Relaxed structures: InS

The crystal structure of InS was changed from Pnnm to Pnma or wurtzite. The composition was held, and the atoms and the lattice relaxed within each structure's symmetry.

InS (Pnma), unstable to distortion according to a learned potential, relaxed in r2SCAN (our DFT code):
{"group": "Pnma", "cell": {"a": 9.255, "b": 3.807, "c": 5.317}, "sites": [["In", "4c", 0.0721, 0.25, 0.2004], ["S", "4c", 0.1626, 0.75, 0.4858]]}

InS (P63mc), unstable to distortion according to a learned potential, relaxed in PBEsol (Quantum ESPRESSO):
{"group": "P6_3mc", "cell": {"a": 3.917, "c": 8.124}, "sites": [["In", "2b", "1/3", "2/3", 0.0202], ["S", "2b", "1/3", "2/3", 0.3558]]}
